SrCa2Zr3N6 (C2/m)

This crystal was derived from CaZrN2 (R-3m) by replacing 33.3% of the Ca by Sr in an ordered pattern.

How was it computed?
Structure relaxed by HSE06 in our DFT code. Relaxed separately: r2SCAN (our DFT code) and the machine-learned potential PET-OMat-S.

Computing times, on virtual CPUs of a shared Intel Xeon server
Method | k-points | One run
HSE06 (our DFT code) | 4×4×4 | 88 s on 2 CPUs
r2SCAN (our DFT code) | 6×6×5 | 1.9 min on 1 CPU
MS2 (VASP) | 6×6×5 | not given
HSE03 (our DFT code) | 3×3×3 | 75 s on 1 CPU
PET-OMat-S | n/a | under 1 s on 1 CPU
One run is the wall time to compute the 12-atom cell from scratch, at fixed geometry with those k-points, plus any analysis of its bands, orbitals and charges, which differs between methods. Semilocal runs correct the energies, forces and stresses of HSE06 (our DFT code) and HSE03 (our DFT code) for a coarse k-mesh, and a single run's time leaves them out.

Where are the atoms?
The crystal is monoclinic (C2/m). Its primitive cell in fractional coordinates:
a, b, c = 5.756, 5.756, 6.014 Å; α, β, γ = 108.6°, 99.17°, 60°
N 0.6608 0.4363 0.2912
N 0 0.7582 0.2919
N 0.3392 0.0971 0.2912
N 0 0.2418 0.7081
N 0.3392 0.5637 0.7088
N 0.6608 0.9029 0.7088
Sr 0 0 0
Ca 0.3328 0.3336 0
Ca 0.6672 0.6664 0
Zr 0 0.5 0.5
Zr 0.3363 0.8319 0.5
Zr 0.6637 0.1681 0.5

Sr has 6 N at 2.56 Å; Ca has 6 N at 2.52 to 2.53 Å; Zr has 6 N at 2.22 to 2.28 Å.

What is known of its stability?
At 0 K, HSE06 finds no imaginary vibration at the zone centre. Its HSE06 energy of mixing from CaZrN2 and SrZrN2 in the R-3m structure is +14 meV/atom.

What does the calculation predict?
Property | HSE06 | r2SCAN | PET-OMat-S
Band gap (eV) | 1.33 | 0.78 | n/a
Formation energy (eV/atom) | −1.524 | −1.688 | −1.507
Volume per atom (Å³) | 13.63 | 13.75 | 13.90
Bulk modulus (GPa) | n/a | n/a | 159
Harmonic-mean hole mass (m_e) | n/a | 0.42 | n/a
Shear modulus (GPa) | n/a | n/a | 113

In HSE06 the gap is indirect. Local-orbital PBEsol in the program CP2K disagrees on the band gap, giving 0.29 eV. LDA in the program VASP disagrees on the band gap, giving 0.30 eV.